Relaxed structures: KMnP

Biaxial strain was applied to KMnP in the (001) plane. Positive strain is tensile. The atoms and the rest of the lattice relaxed, so that the only stress is the imposed one.

KMnP (P4/nmm), spin-polarized, not the ground state, relaxed in PBE (VASP):
{"group": "P4/nmm", "origin": 2, "cell": {"a": 3.793, "c": 10.671}, "sites": [["K", "2c", 0.25, 0.25, 0.2954], ["Mn", "2a", 0.25, 0.75, 0], ["P", "2c", 0.25, 0.25, 0.8808]]}

KMnP (P4/nmm), -3% biaxial strain in the (001) plane, spin-polarized, not the ground state, relaxed in PBE (VASP):
{"group": "P4/nmm", "origin": 2, "cell": {"a": 3.68, "c": 10.946}, "sites": [["K", "2c", 0.25, 0.25, 0.2961], ["Mn", "2a", 0.25, 0.75, 0], ["P", "2c", 0.25, 0.25, 0.8776]]}

KMnP (P4/nmm), -1.5% biaxial strain in the (001) plane, spin-polarized, not the ground state, relaxed in PBE (VASP):
{"group": "P4/nmm", "origin": 2, "cell": {"a": 3.737, "c": 10.785}, "sites": [["K", "2c", 0.25, 0.25, 0.2962], ["Mn", "2a", 0.25, 0.75, 0], ["P", "2c", 0.25, 0.25, 0.8791]]}

KMnP (P4/nmm), +1.5% biaxial strain in the (001) plane, spin-polarized, not the ground state, relaxed in PBE (VASP):
{"group": "P4/nmm", "origin": 2, "cell": {"a": 3.851, "c": 10.567}, "sites": [["K", "2c", 0.25, 0.25, 0.2939], ["Mn", "2a", 0.25, 0.75, 0], ["P", "2c", 0.25, 0.25, 0.8835]]}

KMnP (P4/nmm), +3% biaxial strain in the (001) plane, spin-polarized, not the ground state, relaxed in PBE (VASP):
{"group": "P4/nmm", "origin": 2, "cell": {"a": 3.908, "c": 10.481}, "sites": [["K", "2c", 0.25, 0.25, 0.2918], ["Mn", "2a", 0.25, 0.75, 0], ["P", "2c", 0.25, 0.25, 0.8864]]}

KMnP (P4/nmm), +3% biaxial strain in the (001) plane, other dimensions held, spin-polarized, not the ground state, relaxed in PBE (VASP):
{"group": "P4/nmm", "origin": 2, "cell": {"a": 3.908, "c": 10.667}, "sites": [["K", "2c", 0.25, 0.25, 0.2876], ["Mn", "2a", 0.25, 0.75, 0], ["P", "2c", 0.25, 0.25, 0.8883]]}
